Relaxed structures: Ni2B

Films of Ni2B with (100) faces were cut to different thicknesses. Each has the bulk's composition, and bare surfaces. The in-plane lattice was held at the bulk's, and all atoms relaxed.

The (100) surface of Ni2B (I4/mcm), 4.9 Å film, relaxed in r2SCAN (our DFT code):
12
Lattice="4.9273 0 0 0 4.214 0 0 0 17.1203" pbc="T T F"
Ni 3.812 0 6.61
Ni 1.115 2.107 6.61
B 2.464 1.054 7.49
B 2.464 3.161 7.49
Ni 0.816 0 7.976
Ni 4.111 2.107 7.976
Ni 3.28 0 9.145
Ni 1.647 2.107 9.145
B 0 1.054 9.63
B 0 3.161 9.63
Ni 1.348 0 10.51
Ni 3.579 2.107 10.51

The (100) surface of Ni2B (I4/mcm), 4.9 Å film, relaxed in PBEsol (our DFT code):
12
Lattice="4.9186 0 0 0 4.2101 0 0 0 17.1203" pbc="T T F"
Ni 3.816 0 6.615
Ni 1.103 2.105 6.615
B 2.459 1.053 7.489
B 2.459 3.158 7.489
Ni 0.816 0 7.982
Ni 4.102 2.105 7.982
Ni 3.276 0 9.139
Ni 1.643 2.105 9.139
B 0 1.053 9.631
B 0 3.158 9.631
Ni 1.357 0 10.505
Ni 3.562 2.105 10.505

The (100) surface of Ni2B (I4/mcm), 4.9 Å film, relaxed in LDA (CP2K):
12
Lattice="4.8693 0 0 0 4.1701 0 0 0 17.1203" pbc="T T F"
Ni 3.783 0 6.643
Ni 1.086 2.085 6.643
B 2.435 1.043 7.497
B 2.435 3.128 7.497
Ni 0.808 0 7.986
Ni 4.061 2.085 7.986
Ni 3.243 0 9.134
Ni 1.627 2.085 9.134
B 0 1.043 9.623
B 0 3.128 9.623
Ni 1.348 0 10.478
Ni 3.521 2.085 10.478

The (100) surface of Ni2B (I4/mcm), 7.4 Å film, relaxed in r2SCAN (our DFT code):
18
Lattice="4.9273 0 0 0 4.214 0 0 0 19.5793" pbc="T T F"
Ni 3.872 0 6.599
Ni 1.055 2.107 6.599
B 2.464 1.054 7.42
B 2.464 3.161 7.42
Ni 0.828 0 8.035
Ni 4.099 2.107 8.035
Ni 3.334 0 9.03
Ni 1.593 2.107 9.03
B 0 1.054 9.79
B 0 3.161 9.79
Ni 1.593 0 10.549
Ni 3.334 2.107 10.549
Ni 4.099 0 11.544
Ni 0.828 2.107 11.544
B 2.464 1.054 12.159
B 2.464 3.161 12.159
Ni 1.055 0 12.981
Ni 3.872 2.107 12.981

The (100) surface of Ni2B (I4/mcm), 7.4 Å film, relaxed in PBEsol (our DFT code):
18
Lattice="4.9186 0 0 0 4.2101 0 0 0 19.5793" pbc="T T F"
Ni 3.875 0 6.606
Ni 1.044 2.105 6.606
B 2.459 1.053 7.424
B 2.459 3.158 7.424
Ni 0.828 0 8.042
Ni 4.091 2.105 8.042
Ni 3.327 0 9.029
Ni 1.591 2.105 9.029
B 0 1.053 9.79
B 0 3.158 9.79
Ni 1.591 0 10.55
Ni 3.327 2.105 10.55
Ni 4.091 0 11.537
Ni 0.828 2.105 11.537
B 2.459 1.053 12.156
B 2.459 3.158 12.156
Ni 1.044 0 12.973
Ni 3.875 2.105 12.973

The (100) surface of Ni2B (I4/mcm), 7.4 Å film, relaxed in LDA (CP2K):
18
Lattice="4.8693 0 0 0 4.1701 0 0 0 19.5793" pbc="T T F"
Ni 3.844 0 6.647
Ni 1.025 2.085 6.647
B 2.435 1.043 7.443
B 2.435 3.128 7.443
Ni 0.822 0 8.058
Ni 4.047 2.085 8.058
Ni 3.293 0 9.039
Ni 1.576 2.085 9.039
B 0 1.043 9.79
B 0 3.128 9.79
Ni 1.576 0 10.54
Ni 3.293 2.085 10.54
Ni 4.047 0 11.521
Ni 0.822 2.085 11.521
B 2.435 1.043 12.136
B 2.435 3.128 12.136
Ni 1.025 0 12.932
Ni 3.844 2.085 12.932

The (100) surface of Ni2B (I4/mcm), 9.8 Å film, relaxed in r2SCAN (our DFT code):
24
Lattice="4.9273 0 0 0 4.214 0 0 0 22.0383" pbc="T T F"
Ni 3.876 0 6.589
Ni 1.052 2.107 6.589
B 2.464 1.054 7.407
B 2.464 3.161 7.407
Ni 0.824 0 8.041
Ni 4.103 2.107 8.041
Ni 3.315 0 9.007
Ni 1.613 2.107 9.007
B 0 1.054 9.776
B 0 3.161 9.776
Ni 1.611 0 10.597
Ni 3.316 2.107 10.597
Ni 4.074 0 11.441
Ni 0.853 2.107 11.441
B 2.464 1.054 12.262
B 2.464 3.161 12.262
Ni 0.851 0 13.031
Ni 4.076 2.107 13.031
Ni 3.288 0 13.997
Ni 1.64 2.107 13.997
B 0 1.054 14.632
B 0 3.161 14.632
Ni 1.412 0 15.449
Ni 3.515 2.107 15.449

The (100) surface of Ni2B (I4/mcm), 9.8 Å film, relaxed in PBEsol (our DFT code):
24
Lattice="4.9186 0 0 0 4.2101 0 0 0 22.0383" pbc="T T F"
Ni 3.878 0 6.598
Ni 1.04 2.105 6.598
B 2.459 1.053 7.412
B 2.459 3.158 7.412
Ni 0.824 0 8.049
Ni 4.095 2.105 8.049
Ni 3.308 0 9.01
Ni 1.611 2.105 9.01
B 0 1.053 9.779
B 0 3.158 9.779
Ni 1.609 0 10.599
Ni 3.309 2.105 10.599
Ni 4.068 0 11.439
Ni 0.85 2.105 11.439
B 2.459 1.053 12.259
B 2.459 3.158 12.259
Ni 0.849 0 13.028
Ni 4.07 2.105 13.028
Ni 3.283 0 13.989
Ni 1.636 2.105 13.989
B 0 1.053 14.627
B 0 3.158 14.627
Ni 1.419 0 15.44
Ni 3.5 2.105 15.44

The (100) surface of Ni2B (I4/mcm), 9.8 Å film, relaxed in LDA (CP2K):
24
Lattice="4.8693 0 0 0 4.1701 0 0 0 22.0383" pbc="T T F"
Ni 3.848 0 6.653
Ni 1.022 2.085 6.653
B 2.435 1.043 7.444
B 2.435 3.128 7.444
Ni 0.818 0 8.078
Ni 4.052 2.085 8.078
Ni 3.274 0 9.034
Ni 1.595 2.085 9.034
B 0 1.043 9.791
B 0 3.128 9.791
Ni 1.592 0 10.6
Ni 3.277 2.085 10.6
Ni 4.027 0 11.438
Ni 0.842 2.085 11.438
B 2.435 1.043 12.247
B 2.435 3.128 12.247
Ni 0.839 0 13.005
Ni 4.03 2.085 13.005
Ni 3.252 0 13.96
Ni 1.617 2.085 13.96
B 0 1.043 14.594
B 0 3.128 14.594
Ni 1.413 0 15.386
Ni 3.456 2.085 15.386
